Relaxed structures: CSe2

The crystal structure of CSe2 was changed from P42/mnm to Pa-3, P41212, octahedral (1T) or Cmce. The composition was held, and the atoms and the lattice relaxed within each structure's symmetry.

CSe2 (P42/mnm), started as P42/mnm, relaxed in optB88-vdW (SIESTA):
{"group": "P4_2/mnm", "cell": {"a": 5.531, "c": 5.887}, "sites": [["C", "2b", 0, 0, 0.5], ["Se", "4g", 0.2215, 0.2215, 0.5]]}

CSe2 (P42/mnm), started as P41212, unstable to distortion according to a learned potential, relaxed in optB88-vdW (SIESTA):
{"group": "P4_2/mnm", "cell": {"a": 6.528, "c": 4.235}, "sites": [["C", "2b", 0, 0, 0.5], ["Se", "4g", 0.1879, 0.1879, 0.5]]}

CSe2 (P-3m1), unstable to distortion according to a learned potential, relaxed in optB88-vdW (SIESTA):
{"group": "P-3m1", "cell": {"a": 3.193, "c": 6.093}, "sites": [["C", "1a", 0, 0, 0], ["Se", "2d", "1/3", "2/3", 0.2343]]}
